Relaxed structures: Nb

In pure Nb, one Nb atom in 32 was replaced by Zr, Hf or W. All runs used one cell of 32 atoms, in which the atoms and the lattice relaxed.

Zr substituting for Nb in Nb (Im-3m), 1 in 32, relaxed in PBEsol:
{"group": "Fm-3m", "cell": {"a": 13.118}, "sites": [["Nb", "4b", 0, 0, 0.5], ["Nb", "8c", 0.25, 0.25, 0.25], ["Nb", "24d", 0, 0.25, 0.25], ["Nb", "24e", 0, 0, 0.2497], ["Nb", "32f", 0.1244, 0.1244, 0.3756], ["Nb", "32f", 0.1272, 0.1272, 0.1272], ["Zr", "4a", 0, 0, 0]]}

Hf substituting for Nb in Nb (Im-3m), 1 in 32, relaxed in PBEsol:
{"group": "Fm-3m", "cell": {"a": 13.116}, "sites": [["Hf", "4a", 0, 0, 0], ["Nb", "4b", 0, 0, 0.5], ["Nb", "8c", 0.25, 0.25, 0.25], ["Nb", "24d", 0, 0.25, 0.25], ["Nb", "24e", 0, 0, 0.2483], ["Nb", "32f", 0.1243, 0.1243, 0.3757], ["Nb", "32f", 0.1272, 0.1272, 0.1272]]}

W substituting for Nb in Nb (Im-3m), 1 in 32, relaxed in PBEsol:
{"group": "Fm-3m", "cell": {"a": 13.072}, "sites": [["Nb", "4b", 0, 0, 0.5], ["Nb", "8c", 0.25, 0.25, 0.25], ["Nb", "24d", 0, 0.25, 0.25], ["Nb", "24e", 0, 0, 0.2497], ["Nb", "32f", 0.1236, 0.1236, 0.1236], ["Nb", "32f", 0.1253, 0.1253, 0.3747], ["W", "4a", 0, 0, 0]]}
